Computed properties of DyYV2O8 (I-4m2)

DyYV2O8 was built from YVO4 (I41/amd) by replacing 50% of the Y by Dy in an ordered pattern.

Method
Structure relaxed by PBEsol in our DFT code. Also run on that structure: the hybrid HSE06 (our DFT code) and PBEsol+U (VASP; U = 3.1 eV on V d, U = 6 eV on Dy f).

Computing times, on virtual CPUs of a shared AMD EPYC server
Method | k-points | One run
PBEsol (our DFT code) | 6×6×6 | 83 s on 2 CPUs
PBEsol+U (VASP) | 6×6×6 | not given
r2SCAN (VASP) | 6×6×6 | not given
HSE06 (our DFT code) | 3×3×3 | 2 min on 2 CPUs
HISS (our DFT code) | 3×3×3 | 2.4 min on 2 CPUs
One run is the wall time to compute the 12-atom cell from scratch, at fixed geometry with those k-points, plus any analysis of its bands, orbitals and charges, which differs between methods.

PBEsol: Without U the 4f levels lie too near the Fermi level. HSE06: An open 4f shell can settle in one of several states, which need not be the lowest. PBEsol+U: An open 4f shell can settle in one of several states; under U, a partly filled d shell can settle in a state that isn't the lowest. The spins were started parallel, and another order may lie lower.

Structure
Tetragonal, I-4m2 (No. 119), with a = 7.108 Å, c = 6.246 Å
O 8i (0, 0.185, 0.325), 8i (0.315, 0, 0.076)
V 2b (0, 0, 1/2), 2d (1/2, 0, 1/4)
Dy 2c (0, 1/2, 1/4)
Y 2a (0, 0, 0)

Properties
Property | Method and value
Band gap (eV) | PBEsol gives 0.00, HSE06 gives 3.99, PBEsol+U gives 3.11
Formation energy (eV/atom) | PBEsol gives −3.051
Spin moment per atom (μB) | PBEsol gives 0.42, HSE06 gives 0.42, PBEsol+U gives 0.42
Volume per atom (Å³) | PBEsol gives 13.15

It has no band gap in PBEsol.

Experiment
The measured lattice constant a is 7.1337 Å (Vasylechko et al., 2018; on samples of about this composition whose sites are disordered), while PBEsol gives 7.108 Å for the parent's cell size. The measured lattice constant c is 6.2991 Å (Vasylechko et al., 2018; on samples of about this composition whose sites are disordered), while PBEsol gives 6.246 Å for the parent's cell size.

Stability
At 0 K, the machine-learned potential MACE-MPA-0 finds no imaginary vibration at the zone centre.